Computed properties of FeIr2Rh (I4/mmm)

The starting structure is a calculated one from the Alexandria database (agm003178274).

Method
Our DFT code relaxed the cell in r2SCAN, with our DFT code's soft PAW datasets, plane waves to 500 eV, Gaussian smearing of 0.1 eV. That geometry also served for the hybrid HSE06 (our DFT code). A copy was also relaxed with PBEsol (our DFT code).

Computing times, on virtual CPUs of a shared AMD EPYC server
Method | k-points | One run
r2SCAN (our DFT code) | 14×14×14 | 1.7 min on 1 CPU
r2SCAN (VASP) | 14×14×14 | not given
PBEsol (our DFT code) | 14×14×14 | 66 s on 1 CPU
TM (VASP) | 14×14×14 | not given
r2SCAN+rVV10 (our DFT code) | 14×14×14 | 53 s on 1 CPU
HSE06 (our DFT code) | 13×13×13 | 50 s on 16 CPUs
HSE03 (our DFT code) | 13×13×13 | 43 s on 16 CPUs
PBEsol+DMFT (w2dynamics) | 10×10×10 | not given
One run is the wall time to compute the 4-atom cell from scratch, at fixed geometry with those k-points, plus any analysis of its bands, orbitals and charges, which differs between methods. DMFT's k-points and times are for primitive cells, which can have fewer atoms, and one run covers its bands and all the iterations of its loop.

r2SCAN tends to overstate a metal's moments. HSE06 tends to make a metal's bands too wide and its moments too large, so a GGA is often nearer to measurement. Bulk FeIr2Rh was computed with parallel spins. At its relaxed geometry under PBEsol, the lower of two antiparallel starts ends within 15 meV per magnetic atom, so the true order is left open. That test may not hold for r2SCAN, which finds much larger moments.

Structure
data_FeIr2Rh
_symmetry_space_group_name_H-M 'I4/mmm'
_symmetry_Int_Tables_number 139
_cell_length_a 3.807
_cell_length_b 3.807
_cell_length_c 7.542
_cell_angle_alpha 90
_cell_angle_beta 90
_cell_angle_gamma 90
loop_
_atom_site_label
_atom_site_fract_x
_atom_site_fract_y
_atom_site_fract_z
Fe1 0 0 0
Rh1 0 0 0.5
Ir1 0 0.5 0.25

Stability
At 0 K, PBEsol finds no imaginary vibration at the zone centre.

Properties
Formation energy (eV/atom): r2SCAN gives −0.089, PBEsol gives −0.037
Spin moment per atom (μB): r2SCAN gives 0.88, HSE06 gives 0.97, PBEsol gives 0.71
Volume per atom (Å³): r2SCAN gives 13.66, PBEsol gives 13.29
Bulk modulus (GPa): PBEsol gives 296

It has no band gap in r2SCAN, and the states at the Fermi level are mainly Ir d and Rh d. It has none in HSE06 or HSE03 either. The machine-learned potential PET-OMat-S disagrees on the bulk modulus, giving 164 GPa. Dynamical mean-field theory (PBEsol+DMFT in w2dynamics; U = 6.6 eV and J = 0.82 eV on Fe d; U = 4.5 eV and J = 0.67 eV on Rh d) describes the paramagnet at 600 K. Such results depend on U and J. The paramagnet is a bad metal, in which d electrons of Fe scatter too strongly to form quasiparticles, so it has no mass enhancement. It has unscreened d moments of up to 1.9 μB.